Relaxed structures: BaCu3Ga4

In BaCu3Ga4, every Cu atom was replaced by Ag or Au. Each began in the structure of BaCu3Ga4, and the atoms and the lattice relaxed within its symmetry.

BaAg3Ga4 (P4/mmm), relaxed in RPBE (SIESTA):
{"group": "P4/mmm", "cell": {"a": 4.808, "c": 8.385}, "sites": [["Ag", "1a", 0, 0, 0], ["Ag", "2h", 0.5, 0.5, 0.3286], ["Ba", "1b", 0, 0, 0.5], ["Ga", "4i", 0, 0.5, 0.1668]]}

BaAu3Ga4 (P4/mmm), relaxed in RPBE (SIESTA):
{"group": "P4/mmm", "cell": {"a": 4.641, "c": 8.726}, "sites": [["Au", "1a", 0, 0, 0], ["Au", "2h", 0.5, 0.5, 0.3341], ["Ba", "1b", 0, 0, 0.5], ["Ga", "4i", 0, 0.5, 0.1674]]}

BaAg3Ga4 (P4/mmm), held on the lattice of BaCu3Ga4, relaxed in PBE (VASP):
{"group": "P4/mmm", "cell": {"a": 4.333, "c": 8.257}, "sites": [["Ag", "1a", 0, 0, 0], ["Ag", "2h", 0.5, 0.5, 0.3388], ["Ba", "1b", 0, 0, 0.5], ["Ga", "4i", 0, 0.5, 0.1692]]}

BaAg3Ga4 (P4/mmm), held on the lattice of BaCu3Ga4, relaxed in RPBE (SIESTA):
{"group": "P4/mmm", "cell": {"a": 4.411, "c": 8.355}, "sites": [["Ag", "1a", 0, 0, 0], ["Ag", "2h", 0.5, 0.5, 0.3389], ["Ba", "1b", 0, 0, 0.5], ["Ga", "4i", 0, 0.5, 0.1688]]}
